Relaxed structures: CdZn3SSe3

In CdZn3SSe3, every Zn atom was replaced by Be or Mg. Each began in the structure of CdZn3SSe3, and the atoms and the lattice relaxed within its symmetry.

CdZn3SSe3 (R3m), relaxed in LDA (VASP):
{"group": "R3m", "cell": {"a": 7.94, "c": 9.765}, "sites": [["Cd", "3a", 0, 0, 0.9936], ["S", "3a", 0, 0, 0.7381], ["Se", "9b", 0.1745, 0.3489, 0.0876], ["Zn", "9b", 0.1713, 0.3426, 0.3351]]}

CdZn3SSe3 (R3m), relaxed in PBE (Quantum ESPRESSO):
{"group": "R3m", "cell": {"a": 8.159, "c": 10.031}, "sites": [["Cd", "3a", 0, 0, 0.9941], ["S", "3a", 0, 0, 0.7384], ["Se", "9b", 0.1743, 0.3486, 0.0875], ["Zn", "9b", 0.1713, 0.3426, 0.335]]}

CdBe3SSe3 (R3m), relaxed in PBE (Quantum ESPRESSO):
{"group": "R3m", "cell": {"a": 7.583, "c": 9.354}, "sites": [["Be", "9b", 0.1714, 0.3429, 0.3354], ["Cd", "3a", 0, 0, 0.9914], ["S", "3a", 0, 0, 0.7252], ["Se", "9b", 0.1814, 0.3629, 0.0924]]}

CdMg3SSe3 (R3m), relaxed in LDA (VASP):
{"group": "R3m", "cell": {"a": 8.267, "c": 10.123}, "sites": [["Cd", "3a", 0, 0, 0.0043], ["Mg", "9b", 0.0101, 0.505, 0.9982], ["S", "3a", 0, 0, 0.2543], ["Se", "9b", 0.0077, 0.5039, 0.2489]]}

CdMg3SSe3 (R3m), relaxed in PBE (Quantum ESPRESSO):
{"group": "R3m", "cell": {"a": 8.442, "c": 10.35}, "sites": [["Cd", "3a", 0, 0, 0.9958], ["Mg", "9b", 0.1718, 0.3436, 0.3351], ["S", "3a", 0, 0, 0.7442], ["Se", "9b", 0.1712, 0.3425, 0.0849]]}
